Relaxed structures: TiRu

A uniaxial stress strained TiRu along [111]. Positive strain is tensile. The atoms and the rest of the lattice relaxed, so that the only stress is the imposed one.

TiRu (Pm-3m), -1.5% uniaxial strain along [111], relaxed in SCAN (VASP):
{"group": "R-3m", "cell": {"a": 4.331, "c": 5.201}, "sites": [["Ru", "3b", 0, 0, 0.5], ["Ti", "3a", 0, 0, 0]]}

TiRu (Pm-3m), -0.75% uniaxial strain along [111], relaxed in r2SCAN (VASP):
{"group": "R-3m", "cell": {"a": 4.352, "c": 5.277}, "sites": [["Ru", "3b", 0, 0, 0.5], ["Ti", "3a", 0, 0, 0]]}

TiRu (Pm-3m), -0.75% uniaxial strain along [111], relaxed in PBEsol (VASP):
{"group": "R-3m", "cell": {"a": 4.316, "c": 5.234}, "sites": [["Ru", "3b", 0, 0, 0.5], ["Ti", "3a", 0, 0, 0]]}

TiRu (Pm-3m), -0.75% uniaxial strain along [111], relaxed in SCAN (VASP):
{"group": "R-3m", "cell": {"a": 4.321, "c": 5.24}, "sites": [["Ru", "3b", 0, 0, 0.5], ["Ti", "3a", 0, 0, 0]]}

TiRu (Pm-3m), -0.75% uniaxial strain along [111], relaxed in LDA (SIESTA):
{"group": "R-3m", "cell": {"a": 4.292, "c": 5.203}, "sites": [["Ru", "3b", 0, 0, 0.5], ["Ti", "3a", 0, 0, 0]]}

TiRu (Pm-3m), +0.75% uniaxial strain along [111], relaxed in r2SCAN (VASP):
{"group": "R-3m", "cell": {"a": 4.331, "c": 5.357}, "sites": [["Ru", "3b", 0, 0, 0.5], ["Ti", "3a", 0, 0, 0]]}

TiRu (Pm-3m), +0.75% uniaxial strain along [111], relaxed in PBEsol (VASP):
{"group": "R-3m", "cell": {"a": 4.295, "c": 5.313}, "sites": [["Ru", "3b", 0, 0, 0.5], ["Ti", "3a", 0, 0, 0]]}

TiRu (Pm-3m), +0.75% uniaxial strain along [111], relaxed in SCAN (VASP):
{"group": "R-3m", "cell": {"a": 4.301, "c": 5.32}, "sites": [["Ru", "3b", 0, 0, 0.5], ["Ti", "3a", 0, 0, 0]]}

TiRu (Pm-3m), +0.75% uniaxial strain along [111], relaxed in LDA (SIESTA):
{"group": "R-3m", "cell": {"a": 4.271, "c": 5.281}, "sites": [["Ru", "3b", 0, 0, 0.5], ["Ti", "3a", 0, 0, 0]]}

TiRu (Pm-3m), +1.5% uniaxial strain along [111], relaxed in r2SCAN (VASP):
{"group": "R-3m", "cell": {"a": 4.321, "c": 5.397}, "sites": [["Ru", "3b", 0, 0, 0.5], ["Ti", "3a", 0, 0, 0]]}

TiRu (Pm-3m), +1.5% uniaxial strain along [111], relaxed in PBEsol (VASP):
{"group": "R-3m", "cell": {"a": 4.285, "c": 5.352}, "sites": [["Ru", "3b", 0, 0, 0.5], ["Ti", "3a", 0, 0, 0]]}

TiRu (Pm-3m), +1.5% uniaxial strain along [111], relaxed in AM05 (ABINIT):
{"group": "R-3m", "cell": {"a": 4.284, "c": 5.351}, "sites": [["Ru", "3b", 0, 0, 0.5], ["Ti", "3a", 0, 0, 0]]}

TiRu (Pm-3m), +1.5% uniaxial strain along [111], relaxed in SCAN (VASP):
{"group": "R-3m", "cell": {"a": 4.291, "c": 5.359}, "sites": [["Ru", "3b", 0, 0, 0.5], ["Ti", "3a", 0, 0, 0]]}

TiRu (Pm-3m), +1.5% uniaxial strain along [111], relaxed in LDA (SIESTA):
{"group": "R-3m", "cell": {"a": 4.261, "c": 5.32}, "sites": [["Ru", "3b", 0, 0, 0.5], ["Ti", "3a", 0, 0, 0]]}

TiRu (Pm-3m), +1.5% uniaxial strain along [111], other dimensions held, relaxed in r2SCAN (VASP):
{"group": "R-3m", "cell": {"a": 4.341, "c": 5.397}, "sites": [["Ru", "3b", 0, 0, 0.5], ["Ti", "3a", 0, 0, 0]]}

TiRu (Pm-3m), +1.5% uniaxial strain along [111], other dimensions held, relaxed in PBEsol (VASP):
{"group": "R-3m", "cell": {"a": 4.306, "c": 5.352}, "sites": [["Ru", "3b", 0, 0, 0.5], ["Ti", "3a", 0, 0, 0]]}

TiRu (Pm-3m), +1.5% uniaxial strain along [111], other dimensions held, relaxed in SCAN (VASP):
{"group": "R-3m", "cell": {"a": 4.311, "c": 5.359}, "sites": [["Ru", "3b", 0, 0, 0.5], ["Ti", "3a", 0, 0, 0]]}

TiRu (Pm-3m), +1.5% uniaxial strain along [111], other dimensions held, relaxed in LDA (SIESTA):
{"group": "R-3m", "cell": {"a": 4.28, "c": 5.32}, "sites": [["Ru", "3b", 0, 0, 0.5], ["Ti", "3a", 0, 0, 0]]}
